Crystal record: MgLa2SiO6 (I4/m)

The starting structure is that of LaAlO3 (I4/mcm), with Al replaced by equal parts of Mg and Si in one ordered arrangement.

Method
VASP relaxed the cell in r2SCAN, with PBE PAW potentials (O, Mg, Si, La), a 520 eV cutoff, Gaussian smearing of 0.02 eV. A copy was also relaxed with the hybrid HSE06 (VASP) and PBEsol (VASP).

Computing times, on virtual CPUs of a shared Intel Xeon server
Method | k-points | One run
r2SCAN (VASP) | 7×7×7 | 5.8 min on 1 CPU
PBEsol (VASP) | 7×7×7 | 2.8 min on 1 CPU
LAK (VASP) | 7×7×7 | 2.8 min on 4 CPUs
rMS-RPBEl (VASP) | 7×7×7 | 2.6 min on 2 CPUs
HSE06 (VASP) | 4×4×4 | 15 min on 16 CPUs
DD-RSH-CAM (VASP) | 4×4×4 | 6.7 min on 16 CPUs
RPA@r2SCAN (VASP) | n/a | 50 min on 16 CPUs
One run is the wall time to compute the 10-atom cell from scratch, at fixed geometry with those k-points, plus any analysis of its bands, orbitals and charges, which differs between methods. One run of DD-RSH-CAM (VASP) leaves out the run for its permittivity. Semilocal runs correct the energies, forces and stresses of HSE06 (VASP) for a coarse k-mesh, and a single run's time leaves them out. The RPA's time for a cell covers about twenty starts of its program, on the primitive cell and several k-meshes, which count as one run.

Structure
The crystal is tetragonal (I4/m). Its primitive cell in POSCAR format:
MgLa2SiO6
1.0
-2.6852 2.6852 3.8226
2.6852 -2.6852 3.8226
2.6852 2.6852 -3.8226
O Mg Si La
6 1 1 2
Direct
0.7965 0.2655 0.062
0.2035 0.7345 0.938
0.2655 0.2035 0.469
0.7345 0.7965 0.531
0.7654 0.7654 0
0.2346 0.2346 0
0.5 0.5 0
0 0 0
0.75 0.25 0.5
0.25 0.75 0.5

Properties
Property | r2SCAN | HSE06 | PBEsol
Band gap (eV) | 4.01 | 4.94 | 3.44
Formation energy (eV/atom) | −3.501 | −3.330 | −3.305
Volume per atom (Å³) | 11.02 | 10.96 | 10.92
Harmonic-mean electron mass (m_e) | 0.588 | n/a | 0.574
Harmonic-mean hole mass (m_e) | 1.52 | n/a | 1.43

In r2SCAN the gap is indirect; the valence edge is mainly O p; the conduction edge is mainly La d. r2SCAN in the program GPAW has no result, as it didn't converge within the allowed steps.

Stability
At 0 K, PBEsol finds it unstable, with imaginary vibration at the zone centre (down to 38i cm⁻¹). The RPA's numerical error is about 5 meV per atom in a crystal with a clear gap and 15 in one without, or at times three times that, so it doesn't resolve smaller differences. In RPA@r2SCAN (VASP), at the r2SCAN geometry, this crystal's formation energy from the elements is −3.449 eV/atom.